Relaxed structures: Sn2SiGe3

In Sn2SiGe3, one Ge atom in 12 (next to 1 Si and 3 Sn) was replaced by P, As or Sb. All runs used one cell of 24 atoms, in which the atoms and the lattice relaxed.

P substituting for Ge (next to 1 Si and 3 Sn) in Sn2SiGe3 (P3m1), 1 in 12, relaxed in PBEsol:
{"group": "P3m1", "cell": {"a": 8.368, "c": 10.265}, "sites": [["Ge", "1b", "1/3", "2/3", 0.4035], ["Ge", "1c", "2/3", "1/3", 0.745], ["Ge", "3d", 0.1648, 0.3297, 0.7522], ["Ge", "3d", 0.3322, 0.1661, 0.3965], ["Ge", "3d", 0.5023, 0.0046, 0.1036], ["P", "1a", 0, 0, 0.1009], ["Si", "1a", 0, 0, 0.326], ["Si", "3d", 0.0004, 0.5002, 0.336], ["Sn", "1b", "1/3", "2/3", 0.6643], ["Sn", "1c", "2/3", "1/3", 0.0023], ["Sn", "3d", 0.1674, 0.3348, 0.0092], ["Sn", "3d", 0.3313, 0.1657, 0.6551]]}

As substituting for Ge (next to 1 Si and 3 Sn) in Sn2SiGe3 (P3m1), 1 in 12, relaxed in PBEsol:
{"group": "P3m1", "cell": {"a": 8.391, "c": 10.311}, "sites": [["As", "1a", 0, 0, 0.0997], ["Ge", "1b", "1/3", "2/3", 0.4014], ["Ge", "1c", "2/3", "1/3", 0.7473], ["Ge", "3d", 0.1659, 0.3317, 0.7504], ["Ge", "3d", 0.3337, 0.1668, 0.3988], ["Ge", "3d", 0.5024, 0.0048, 0.1037], ["Si", "1a", 0, 0, 0.3341], ["Si", "3d", 0.0003, 0.5002, 0.3356], ["Sn", "1b", "1/3", "2/3", 0.6602], ["Sn", "1c", "2/3", "1/3", 0.0033], ["Sn", "3d", 0.1713, 0.3426, 0.0062], ["Sn", "3d", 0.3325, 0.1662, 0.6567]]}

Sb substituting for Ge (next to 1 Si and 3 Sn) in Sn2SiGe3 (P3m1), 1 in 12, relaxed in PBEsol:
{"group": "P3m1", "cell": {"a": 8.438, "c": 10.392}, "sites": [["Ge", "1b", "1/3", "2/3", 0.3983], ["Ge", "1c", "2/3", "1/3", 0.7518], ["Ge", "3d", 0.1673, 0.3345, 0.7465], ["Ge", "3d", 0.3368, 0.1684, 0.4024], ["Ge", "3d", 0.5023, 0.0047, 0.1039], ["Sb", "1a", 0, 0, 0.1001], ["Si", "1a", 0, 0, 0.3491], ["Si", "3d", 0.0004, 0.5002, 0.3348], ["Sn", "1b", "1/3", "2/3", 0.6539], ["Sn", "1c", "2/3", "1/3", 0.0055], ["Sn", "3d", 0.1776, 0.3551, 0.0007], ["Sn", "3d", 0.3352, 0.1676, 0.6588]]}
